Crystal record: TaRhCu2 (I-4m2)

The starting structure is a calculated one from the Alexandria database (agm003178072).

Structure relaxed by PBEsol in our DFT code. Relaxed separately: the machine-learned potential MACE-MPA-0.

Computing times, on virtual CPUs of a shared AMD EPYC server
Method | k-points | One run
PBEsol (our DFT code) | 14×14×14 | 50 s on 1 CPU
r2SCAN (our DFT code) | 14×14×14 | 90 s on 1 CPU
MS1 (VASP) | 14×14×14 | not given
HSE06 (our DFT code) | 11×11×11 | 45 s on 8 CPUs
MACE-MPA-0 | n/a | under 1 s on 1 CPU
PBEsol+DMFT (w2dynamics) | 16×16×16 | not given
One run is the wall time to compute the 4-atom cell from scratch, at fixed geometry with those k-points, plus any analysis of its bands, orbitals and charges, which differs between methods. DMFT's k-points and times are for primitive cells, which can have fewer atoms, and one run covers its bands and all the iterations of its loop.

The plasma energy is the unscreened one, from the bands' slopes on the Fermi surface, which was sampled on a fine grid of its own, and not on the k-mesh. It is not the plasmon's energy, which is shifted by transitions between bands. Among metals that have been measured, Drude fits to optical data mostly come within 10% of such values for simple and noble metals. They are up to about 40% lower for transition metals and their compounds, and lower still for strongly correlated ones. The mean over directions is a root mean square, and can be far from the value in any one direction: here the values in the basal plane and along c differ by a factor of up to 2.1. Spin-orbit coupling can matter with Ta: in tests on metals with 5d elements, it lowered the plasma energy by 5% typically and 17% at most. The resistivity is only the part that phonons cause in a perfect, ordered crystal, by the Boltzmann equation with harmonic phonons and no thermal expansion. In tests, half of 74 compounds measured 1.1 to 2 times r2SCAN's value, or 1.2 to 2.1 times PBEsol's, in part from their defects. A quarter measured more, carbides often several times as much, and a few about a third less than was computed. Spin-orbit coupling is left out, and can matter with Ta: in tests with Ta, W, Re, Ir and Pt, leaving it out put the resistivity 4 to 36% low. The mean over directions is the inverse of the mean conductivity, and is near a polycrystal's value.

The crystal is tetragonal (I-4m2). Its primitive cell in extended XYZ format, in Å:
4
Lattice="-1.8702 1.8702 3.8237 1.8702 -1.8702 3.8237 1.8702 1.8702 -3.8237" pbc="T T T"
Cu 0 0 3.824
Cu 0 1.87 1.912
Rh 1.87 0 1.912
Ta 0 0 0

Formation energy (eV/atom): PBEsol gives −0.192, MACE-MPA-0 gives −0.193
Volume per atom (Å³): PBEsol gives 13.37, MACE-MPA-0 gives 13.97
Resistivity from phonons at 300 K (mean over directions), in μΩ cm: PBEsol gives 58.7
Drude plasma energy (mean over directions), in eV: PBEsol gives 2.61

It has no band gap in PBEsol. It has none in HSE06 either. Dynamical mean-field theory (PBEsol+DMFT in w2dynamics; U = 4.5 eV and J = 0.67 eV on Rh d) describes the paramagnet at 600 K. Such results depend on U and J. The paramagnet is a Fermi liquid. It has a mass enhancement of 1.0 and no large unscreened d moment.

At 0 K, PBEsol finds no imaginary vibration in a supercell of 500 atoms.